ScZrGe4 (Amm2)

The starting structure is a calculated one, made by putting other elements into a structure from the Materials Project or the Crystallography Open Database and relaxing it with the learned potential PET-OMat.

How was it computed?
We optimised the atoms and lattice with plane-wave r2SCAN in VASP, keeping the symmetry. For comparison we relaxed it with PBEsol (GPAW) and the machine-learned potential PET-MAD-S 1.6.

Computing times, on virtual CPUs of a shared Intel Xeon server
Method | k-points | One run
r2SCAN (VASP) | 10×10×10 | not given
r2SCAN (GPAW) | 10×10×10 | 7.7 min on 8 CPUs
PBEsol (GPAW) | 10×10×10 | 2.7 min on 6 CPUs
mBEEF (VASP) | 10×10×10 | not given
PET-MAD-S 1.6 | n/a | under 1 s on 1 CPU
One run is the wall time to compute the 6-atom cell from scratch, at fixed geometry with those k-points, plus any analysis of its bands, orbitals and charges, which differs between methods.

The density of states is a broadened average over interpolated bands, and can be 20% or more from the value at the Fermi level itself.

Where are the atoms?
Orthorhombic, Amm2 (No. 38), with a = 3.770 Å, b = 3.825 Å, c = 15.237 Å
Sc 2a (0, 0, 0.9989)
Ge 2a (0, 0, 0.3548), 2a (0, 0, 0.6596), 2b (1/2, 0, 0.5477), 2b (1/2, 0, 0.8530)
Zr 2b (1/2, 0, 0.2099)

What is known of its stability?
At 0 K, PET-MAD-S 1.6 finds no imaginary vibration in a supercell of 24 atoms.

What does the calculation predict?
Property | Method and value
Formation energy (eV/atom) | r2SCAN gives −0.619, PBEsol gives −0.696, PET-MAD-S 1.6 gives −0.618
Volume per atom (Å³) | r2SCAN gives 18.31, PBEsol gives 17.70, PET-MAD-S 1.6 gives 18.37
Bulk modulus (GPa) | PET-MAD-S 1.6 gives 92
Density of states at E_F (states/eV per atom) | r2SCAN gives 0.28, PBEsol gives 0.29

It has no band gap in r2SCAN, and the states at the Fermi level are mainly Ge p, Sc d and Zr d.